Computed properties of FeMn4In5 (P4/mmm)

FeMn4In5 was derived from FeCo4Ga5 (P4/mmm) by replacing Ga by In, then replacing Co by Mn.

PBEsol: plane-wave DFT (VASP), gave the structure
SevenNet-l3i5: machine-learned potential, relaxed for itself
r2SCAN: meta-GGA DFT (VASP), at the PBEsol geometry

Computing times, on virtual CPUs of a shared Intel Xeon server
Method | k-points | One run
PBEsol (VASP) | 11×11×2 | not given
r2SCAN (VASP) | 11×11×2 | not given
SevenNet-l3i5 | n/a | under 1 s on 1 CPU
PBEsol+DMFT (w2dynamics) | 12×12×2 | 15 min on 8 CPUs
One run is the wall time to compute the 10-atom cell from scratch, at fixed geometry with those k-points, plus any analysis of its bands, orbitals and charges, which differs between methods. DMFT's k-points and times are for primitive cells, which can have fewer atoms, and one run covers its bands and all the iterations of its loop.

The cell's proportions changed by 28% as it relaxed. The formation energy's elemental references include antiferromagnetic fcc Mn. The density of states is a broadened average over interpolated bands, and can be 20% or more from the value at the Fermi level itself. The spins were started parallel, and another order may lie lower.

The crystal is tetragonal, P4/mmm (No. 123), with a = 2.905 Å, c = 19.175 Å. Its sites are Fe 1a (0, 0, 0); Mn 2g (0, 0, 0.1982), 2g (0, 0, 0.3995); In 1d (1/2, 1/2, 1/2), 2h (1/2, 1/2, 0.0974), 2h (1/2, 1/2, 0.2990).

Formation energy (eV/atom): PBEsol gives 0.246, SevenNet-l3i5 gives 0.231
Spin moment per atom (μB): PBEsol gives 1.34, r2SCAN gives 1.63
Volume per atom (Å³): PBEsol gives 16.19, SevenNet-l3i5 gives 17.82
Density of states at E_F (states/eV per atom): PBEsol gives 0.77, r2SCAN gives 0.56

It has no band gap in PBEsol, and the states at the Fermi level are mainly Mn d and Fe d. Dynamical mean-field theory (PBEsol+DMFT in w2dynamics; U = 6.6 eV and J = 0.82 eV on Fe d; U = 6 eV and J = 0.76 eV on Mn d) describes the paramagnet at 600 K. Such results depend on U and J. The paramagnet is a bad metal, in which d electrons of Mn scatter too strongly to form quasiparticles, so it has no mass enhancement. It has unscreened d moments of up to 3.2 μB.

At 0 K, SevenNet-l3i5 finds almost no stiffness against one strain. In PBEsol it is unstable against its elements.